Crystal record: CdPb3STe3 (Pmm2)

This crystal was modelled from CdZn3STe3 (Pmm2; itself made from ZnTe by substitution) by replacing Zn by Pb.

Method
Structure relaxed by PBE in the program VASP. Also run on that structure: the hybrid HSE03 (VASP). Relaxed separately: the machine-learned potential PET-MAD-S 1.6.

Computing times, on virtual CPUs of a shared server
Method | k-points | One run
PBE (VASP) | 6×3×4 | 3.2 min on 1 CPU
r2SCAN+rVV10 (VASP) | 6×3×4 | 29 min on 2 CPUs
HSE03 (VASP) | 3×2×2 | 3.7 min on 2 CPUs
PET-MAD-S 1.6 | n/a | under 1 s on 1 CPU
One run is the wall time to compute the 8-atom cell from scratch, at fixed geometry with those k-points, plus any analysis of its bands, orbitals and charges, which differs between methods.

A machine-learned potential finds that this structure, once disturbed, distorts and gains at least 89 meV per atom. The HSE03 k-mesh misses a band edge, which was reached by a step of 0.52 eV along the PBE bands. Spin-orbit coupling is left out of the properties listed below, though the crystal holds Pb and Te. The formation energy's elemental references include the S8 molecule.

Structure
data_CdPb3STe3
_symmetry_space_group_name_H-M 'Pmm2'
_symmetry_Int_Tables_number 25
_cell_length_a 4.985
_cell_length_b 9.513
_cell_length_c 7.134
_cell_angle_alpha 90
_cell_angle_beta 90
_cell_angle_gamma 90
loop_
_atom_site_label
_atom_site_fract_x
_atom_site_fract_y
_atom_site_fract_z
S1 0 0 0.2683
Pb1 0 0.2457 0.4878
Pb2 0.5 0 0.0607
Cd1 0.5 0.5 0.9773
Te1 0.5 0.243 0.7633
Te2 0 0.5 0.1915

Stability
At 0 K, PET-MAD-S 1.6 finds it unstable, with imaginary vibration at the zone centre (down to 28i cm⁻¹).

Properties
Property | PBE | HSE03 | PET-MAD-S 1.6
Band gap (eV) | 0.48 | 0.78 | n/a
Formation energy (eV/atom) | −0.303 | n/a | −0.387
Volume per atom (Å³) | 42.28 | n/a | 40.92
Harmonic-mean electron mass (m_e) | 0.471 | n/a | n/a

In PBE the gap is indirect; the valence edge is mainly Te p; the conduction edge is mainly Pb p.